Relaxed structures: LaPd2GeSb

Films of LaPd2GeSb with (110) faces were cut to different thicknesses. Each has the bulk's composition, and bare surfaces. Indices refer to the conventional cell of the ordered crystal (Cmme). On the tetragonal axes of the simpler crystal in which Ge and Sb aren't told apart, (110) is of the type {100}. The in-plane lattice was held at the bulk's, and all atoms relaxed.

The (110) surface of LaPd2GeSb (P4/nmm), 4.5 Å film, relaxed in r2SCAN:
10
Lattice="10.415 0 0 0 4.5 0 0 0 15.2284" pbc="T T F"
Sb 9.044 0.007 6.118
Ge 5.109 2.257 6.414
Pd 6.327 0.007 6.504
La 2.753 0.007 6.947
Pd 10.255 2.257 6.861
La 7.662 2.257 8.281
Pd 0.16 0.007 8.367
Pd 4.088 2.257 8.725
Ge 5.306 0.007 8.814
Sb 1.371 2.257 9.11

The (110) surface of LaPd2GeSb (P4/nmm), 4.5 Å film, relaxed in PBEsol:
10
Lattice="10.3227 0 0 0 4.4554 0 0 0 15.2284" pbc="T T F"
Sb 8.971 0.007 6.108
Ge 5.062 2.234 6.422
Pd 6.293 0.007 6.512
Pd 10.195 2.235 6.851
La 2.704 0.007 6.968
La 7.619 2.235 8.261
Pd 0.128 0.007 8.378
Pd 4.03 2.235 8.716
Ge 5.261 0.007 8.806
Sb 1.351 2.235 9.12

The (110) surface of LaPd2GeSb (P4/nmm), 6.7 Å film, relaxed in r2SCAN:
15
Lattice="10.415 0 0 0 4.5 0 0 0 17.4568" pbc="T T F"
Sb 8.962 0.01 6.325
Ge 5.17 2.26 6.322
La 2.867 0.01 6.603
Pd 6.316 0.01 6.607
Pd 10.262 2.26 6.76
Ge 5.155 0.01 8.728
Pd 10.388 0.01 8.728
Sb 1.526 2.26 8.728
Pd 4.138 2.26 8.728
La 7.791 2.26 8.728
Pd 10.262 2.26 10.697
Pd 6.316 0.01 10.85
La 2.867 0.01 10.854
Sb 8.962 0.01 11.132
Ge 5.17 2.26 11.135

The (110) surface of LaPd2GeSb (P4/nmm), 6.7 Å film, relaxed in PBEsol:
15
Lattice="10.3227 0 0 0 4.4554 0 0 0 17.4568" pbc="T T F"
Sb 8.884 0.009 6.335
Ge 5.12 2.237 6.338
La 2.813 0.009 6.636
Pd 6.265 0.009 6.599
Pd 10.177 2.237 6.779
Ge 5.128 0.009 8.728
Pd 10.286 0.009 8.728
Sb 1.528 2.237 8.728
Pd 4.114 2.237 8.728
La 7.727 2.237 8.728
Pd 10.177 2.237 10.678
La 2.813 0.009 10.821
Pd 6.265 0.009 10.858
Sb 8.884 0.009 11.122
Ge 5.12 2.237 11.119

The (110) surface of LaPd2GeSb (P4/nmm), 8.9 Å film, relaxed in r2SCAN:
20
Lattice="10.415 0 0 0 4.5 0 0 0 19.6852" pbc="T T F"
Sb 8.998 0.012 6.153
Ge 5.072 2.262 6.384
Pd 6.306 0.012 6.536
La 2.778 0.012 6.711
Pd 10.269 2.262 6.732
Pd 0.017 0.012 8.485
La 7.726 2.262 8.525
Ge 5.175 0.012 8.693
Pd 4.046 2.262 8.801
Sb 1.407 2.262 8.896
Sb 9.008 0.012 10.79
Pd 6.369 0.012 10.885
Ge 5.24 2.262 10.992
La 2.689 0.012 11.16
Pd 10.398 2.262 11.2
Pd 0.146 0.012 12.953
La 7.637 2.262 12.974
Pd 4.109 2.262 13.15
Ge 5.343 0.012 13.301
Sb 1.417 2.262 13.532

The (110) surface of LaPd2GeSb (P4/nmm), 8.9 Å film, relaxed in PBEsol:
20
Lattice="10.3227 0 0 0 4.4554 0 0 0 19.6852" pbc="T T F"
Sb 8.914 0.011 6.174
Ge 5.035 2.239 6.419
Pd 6.261 0.011 6.552
Pd 10.202 2.239 6.741
La 2.726 0.011 6.752
Pd 0.008 0.011 8.487
La 7.668 2.239 8.554
Ge 5.135 0.012 8.708
Pd 3.996 2.24 8.8
Sb 1.389 2.239 8.923
Sb 8.934 0.012 10.763
Pd 6.326 0.012 10.885
Ge 5.188 2.239 10.977
La 2.655 0.012 11.131
Pd 10.315 2.24 11.198
Pd 0.12 0.012 12.944
La 7.597 2.24 12.933
Pd 4.062 2.24 13.134
Ge 5.288 0.012 13.266
Sb 1.409 2.24 13.512
